Relaxed structures: Na3TeF

Biaxial strain was applied to Na3TeF in the (001) plane. Positive strain is tensile. Indices refer to the conventional cell of the ordered crystal (Pm-3m). The atoms and the rest of the lattice relaxed, so that the only stress is the imposed one.

Na3TeF (Pm-3m), relaxed in HSE06 (VASP):
{"group": "Pm-3m", "cell": {"a": 4.691}, "sites": [["F", "1b", 0.5, 0.5, 0.5], ["Na", "3c", 0, 0.5, 0.5], ["Te", "1a", 0, 0, 0]]}

Na3TeF (Pm-3m), relaxed in PBEsol (Quantum ESPRESSO):
{"group": "Pm-3m", "cell": {"a": 4.662}, "sites": [["F", "1b", 0.5, 0.5, 0.5], ["Na", "3c", 0, 0.5, 0.5], ["Te", "1a", 0, 0, 0]]}

Na3TeF (Pm-3m), relaxed in PBEsol+D3(BJ) (GPAW):
{"group": "Pm-3m", "cell": {"a": 4.567}, "sites": [["F", "1b", 0.5, 0.5, 0.5], ["Na", "3c", 0, 0.5, 0.5], ["Te", "1a", 0, 0, 0]]}

Na3TeF (Pm-3m), relaxed in revTPSS (VASP):
{"group": "Pm-3m", "cell": {"a": 4.687}, "sites": [["F", "1b", 0.5, 0.5, 0.5], ["Na", "3c", 0, 0.5, 0.5], ["Te", "1a", 0, 0, 0]]}

Na3TeF (Pm-3m), +0.5% biaxial strain in the (001) plane, relaxed in HSE06 (VASP):
{"group": "P4/mmm", "cell": {"a": 4.714, "c": 4.678}, "sites": [["F", "1d", 0.5, 0.5, 0.5], ["Na", "1c", 0.5, 0.5, 0], ["Na", "2e", 0, 0.5, 0.5], ["Te", "1a", 0, 0, 0]]}

Na3TeF (Pm-3m), +0.5% biaxial strain in the (001) plane, relaxed in PBEsol (Quantum ESPRESSO):
{"group": "P4/mmm", "cell": {"a": 4.685, "c": 4.649}, "sites": [["F", "1d", 0.5, 0.5, 0.5], ["Na", "1c", 0.5, 0.5, 0], ["Na", "2e", 0, 0.5, 0.5], ["Te", "1a", 0, 0, 0]]}

Na3TeF (Pm-3m), +0.5% biaxial strain in the (001) plane, relaxed in r2SCAN (VASP):
{"group": "P4/mmm", "cell": {"a": 4.682, "c": 4.647}, "sites": [["F", "1d", 0.5, 0.5, 0.5], ["Na", "1c", 0.5, 0.5, 0], ["Na", "2e", 0, 0.5, 0.5], ["Te", "1a", 0, 0, 0]]}

Na3TeF (Pm-3m), +0.5% biaxial strain in the (001) plane, relaxed in PBEsol+D3(BJ) (GPAW):
{"group": "P4/mmm", "cell": {"a": 4.589, "c": 4.556}, "sites": [["F", "1d", 0.5, 0.5, 0.5], ["Na", "1c", 0.5, 0.5, 0], ["Na", "2e", 0, 0.5, 0.5], ["Te", "1a", 0, 0, 0]]}

Na3TeF (Pm-3m), +0.5% biaxial strain in the (001) plane, relaxed in revTPSS (VASP):
{"group": "P4/mmm", "cell": {"a": 4.711, "c": 4.675}, "sites": [["F", "1d", 0.5, 0.5, 0.5], ["Na", "1c", 0.5, 0.5, 0], ["Na", "2e", 0, 0.5, 0.5], ["Te", "1a", 0, 0, 0]]}

Na3TeF (Pm-3m), +0.5% biaxial strain in the (001) plane, relaxed in LDA (SIESTA):
{"group": "P4/mmm", "cell": {"a": 4.597, "c": 4.562}, "sites": [["F", "1d", 0.5, 0.5, 0.5], ["Na", "1c", 0.5, 0.5, 0], ["Na", "2e", 0, 0.5, 0.5], ["Te", "1a", 0, 0, 0]]}

Na3TeF (Pm-3m), +1% biaxial strain in the (001) plane, relaxed in HSE06 (VASP):
{"group": "P4/mmm", "cell": {"a": 4.738, "c": 4.665}, "sites": [["F", "1d", 0.5, 0.5, 0.5], ["Na", "1c", 0.5, 0.5, 0], ["Na", "2e", 0, 0.5, 0.5], ["Te", "1a", 0, 0, 0]]}

Na3TeF (Pm-3m), +1% biaxial strain in the (001) plane, relaxed in PBEsol (Quantum ESPRESSO):
{"group": "P4/mmm", "cell": {"a": 4.709, "c": 4.637}, "sites": [["F", "1d", 0.5, 0.5, 0.5], ["Na", "1c", 0.5, 0.5, 0], ["Na", "2e", 0, 0.5, 0.5], ["Te", "1a", 0, 0, 0]]}

Na3TeF (Pm-3m), +1% biaxial strain in the (001) plane, relaxed in r2SCAN (VASP):
{"group": "P4/mmm", "cell": {"a": 4.705, "c": 4.635}, "sites": [["F", "1d", 0.5, 0.5, 0.5], ["Na", "1c", 0.5, 0.5, 0], ["Na", "2e", 0, 0.5, 0.5], ["Te", "1a", 0, 0, 0]]}

Na3TeF (Pm-3m), +1% biaxial strain in the (001) plane, relaxed in PBEsol+D3(BJ) (GPAW):
{"group": "P4/mmm", "cell": {"a": 4.612, "c": 4.545}, "sites": [["F", "1d", 0.5, 0.5, 0.5], ["Na", "1c", 0.5, 0.5, 0], ["Na", "2e", 0, 0.5, 0.5], ["Te", "1a", 0, 0, 0]]}

Na3TeF (Pm-3m), +1% biaxial strain in the (001) plane, relaxed in revTPSS (VASP):
{"group": "P4/mmm", "cell": {"a": 4.734, "c": 4.664}, "sites": [["F", "1d", 0.5, 0.5, 0.5], ["Na", "1c", 0.5, 0.5, 0], ["Na", "2e", 0, 0.5, 0.5], ["Te", "1a", 0, 0, 0]]}

Na3TeF (Pm-3m), +1% biaxial strain in the (001) plane, relaxed in LDA (SIESTA):
{"group": "P4/mmm", "cell": {"a": 4.62, "c": 4.55}, "sites": [["F", "1d", 0.5, 0.5, 0.5], ["Na", "1c", 0.5, 0.5, 0], ["Na", "2e", 0, 0.5, 0.5], ["Te", "1a", 0, 0, 0]]}

Na3TeF (Pm-3m), +1.5% biaxial strain in the (001) plane, relaxed in HSE06 (VASP):
{"group": "P4/mmm", "cell": {"a": 4.761, "c": 4.653}, "sites": [["F", "1d", 0.5, 0.5, 0.5], ["Na", "1c", 0.5, 0.5, 0], ["Na", "2e", 0, 0.5, 0.5], ["Te", "1a", 0, 0, 0]]}

Na3TeF (Pm-3m), +1.5% biaxial strain in the (001) plane, relaxed in PBEsol (Quantum ESPRESSO):
{"group": "P4/mmm", "cell": {"a": 4.732, "c": 4.625}, "sites": [["F", "1d", 0.5, 0.5, 0.5], ["Na", "1c", 0.5, 0.5, 0], ["Na", "2e", 0, 0.5, 0.5], ["Te", "1a", 0, 0, 0]]}

Na3TeF (Pm-3m), +1.5% biaxial strain in the (001) plane, relaxed in r2SCAN (VASP):
{"group": "P4/mmm", "cell": {"a": 4.728, "c": 4.623}, "sites": [["F", "1d", 0.5, 0.5, 0.5], ["Na", "1c", 0.5, 0.5, 0], ["Na", "2e", 0, 0.5, 0.5], ["Te", "1a", 0, 0, 0]]}

Na3TeF (Pm-3m), +1.5% biaxial strain in the (001) plane, relaxed in PBEsol+D3(BJ) (GPAW):
{"group": "P4/mmm", "cell": {"a": 4.635, "c": 4.535}, "sites": [["F", "1d", 0.5, 0.5, 0.5], ["Na", "1c", 0.5, 0.5, 0], ["Na", "2e", 0, 0.5, 0.5], ["Te", "1a", 0, 0, 0]]}

Na3TeF (Pm-3m), +1.5% biaxial strain in the (001) plane, relaxed in revTPSS (VASP):
{"group": "P4/mmm", "cell": {"a": 4.758, "c": 4.652}, "sites": [["F", "1d", 0.5, 0.5, 0.5], ["Na", "1c", 0.5, 0.5, 0], ["Na", "2e", 0, 0.5, 0.5], ["Te", "1a", 0, 0, 0]]}

Na3TeF (Pm-3m), +1.5% biaxial strain in the (001) plane, relaxed in LDA (SIESTA):
{"group": "P4/mmm", "cell": {"a": 4.643, "c": 4.539}, "sites": [["F", "1d", 0.5, 0.5, 0.5], ["Na", "1c", 0.5, 0.5, 0], ["Na", "2e", 0, 0.5, 0.5], ["Te", "1a", 0, 0, 0]]}

Na3TeF (Pm-3m), +1.5% biaxial strain in the (001) plane, other dimensions held, relaxed in HSE06 (VASP):
{"group": "P4/mmm", "cell": {"a": 4.761, "c": 4.691}, "sites": [["F", "1d", 0.5, 0.5, 0.5], ["Na", "1c", 0.5, 0.5, 0], ["Na", "2e", 0, 0.5, 0.5], ["Te", "1a", 0, 0, 0]]}

Na3TeF (Pm-3m), +1.5% biaxial strain in the (001) plane, other dimensions held, relaxed in PBEsol (Quantum ESPRESSO):
{"group": "P4/mmm", "cell": {"a": 4.732, "c": 4.662}, "sites": [["F", "1d", 0.5, 0.5, 0.5], ["Na", "1c", 0.5, 0.5, 0], ["Na", "2e", 0, 0.5, 0.5], ["Te", "1a", 0, 0, 0]]}

Na3TeF (Pm-3m), +1.5% biaxial strain in the (001) plane, other dimensions held, relaxed in r2SCAN (VASP):
{"group": "P4/mmm", "cell": {"a": 4.728, "c": 4.659}, "sites": [["F", "1d", 0.5, 0.5, 0.5], ["Na", "1c", 0.5, 0.5, 0], ["Na", "2e", 0, 0.5, 0.5], ["Te", "1a", 0, 0, 0]]}

Na3TeF (Pm-3m), +1.5% biaxial strain in the (001) plane, other dimensions held, relaxed in PBEsol+D3(BJ) (GPAW):
{"group": "P4/mmm", "cell": {"a": 4.635, "c": 4.567}, "sites": [["F", "1d", 0.5, 0.5, 0.5], ["Na", "1c", 0.5, 0.5, 0], ["Na", "2e", 0, 0.5, 0.5], ["Te", "1a", 0, 0, 0]]}

Na3TeF (Pm-3m), +1.5% biaxial strain in the (001) plane, other dimensions held, relaxed in revTPSS (VASP):
{"group": "P4/mmm", "cell": {"a": 4.758, "c": 4.687}, "sites": [["F", "1d", 0.5, 0.5, 0.5], ["Na", "1c", 0.5, 0.5, 0], ["Na", "2e", 0, 0.5, 0.5], ["Te", "1a", 0, 0, 0]]}

Na3TeF (Pm-3m), +1.5% biaxial strain in the (001) plane, other dimensions held, relaxed in LDA (SIESTA):
{"group": "P4/mmm", "cell": {"a": 4.643, "c": 4.574}, "sites": [["F", "1d", 0.5, 0.5, 0.5], ["Na", "1c", 0.5, 0.5, 0], ["Na", "2e", 0, 0.5, 0.5], ["Te", "1a", 0, 0, 0]]}
